Crystal record: Li2AuCu3 (P4/mmm)

Li2AuCu3 was built from Pd2AuCu3 (P4/mmm) by replacing Pd by Li.

How was it computed?
Structure relaxed by r2SCAN in our DFT code. Relaxed separately: the hybrid HSE06 (our DFT code), PBEsol (our DFT code) and the machine-learned potential MACE-MPA-0.

Computing times, on virtual CPUs of a shared AMD EPYC server
Method | k-points | One run
r2SCAN (our DFT code) | 12×12×4 | 42 s on 1 CPU
PBEsol (our DFT code) | 12×12×4 | 28 s on 1 CPU
SCAN (GPAW) | 12×12×4 | not given
HSE06 (our DFT code) | 10×10×3 | 51 s on 4 CPUs
MACE-MPA-0 | n/a | under 1 s on 1 CPU
One run is the wall time to compute the 6-atom cell from scratch, at fixed geometry with those k-points, plus any analysis of its bands, orbitals and charges, which differs between methods.

A machine-learned potential finds that this structure, once disturbed, distorts and gains at least 41 meV per atom. HSE06 tends to make a metal's bands too wide and its moments too large, so a GGA is often nearer to measurement. The density of states is a broadened average over interpolated bands, and can be 20% or more from the value at the Fermi level itself.

Where are the atoms?
{"space_group": "P4/mmm (No. 123)", "abc_angstrom": [3.147, 3.147, 8.023], "angles": [90, 90, 90], "sites": [["Cu", "1c", 0.5, 0.5, 0], ["Cu", "2h", 0.5, 0.5, 0.3208], ["Li", "2g", 0, 0, 0.166], ["Au", "1b", 0, 0, 0.5]]}

What does the calculation predict?
Formation energy (eV/atom): r2SCAN gives 0.004, HSE06 gives −0.053, PBEsol gives 0.001, MACE-MPA-0 gives −0.039
Volume per atom (Å³): r2SCAN gives 13.24, HSE06 gives 13.89, PBEsol gives 12.95, MACE-MPA-0 gives 13.80
Density of states at E_F (states/eV per atom): r2SCAN gives 0.28, HSE06 gives 0.21, PBEsol gives 0.30
Highest phonon at Γ (cm⁻¹): r2SCAN gives 441, HSE06 gives 425, PBEsol gives 445, MACE-MPA-0 gives 417

It has no band gap in r2SCAN. It has none in HSE06 either.

What is known of its stability?
At 0 K, r2SCAN finds no imaginary vibration at the zone centre, though PBEsol finds it unstable against strain.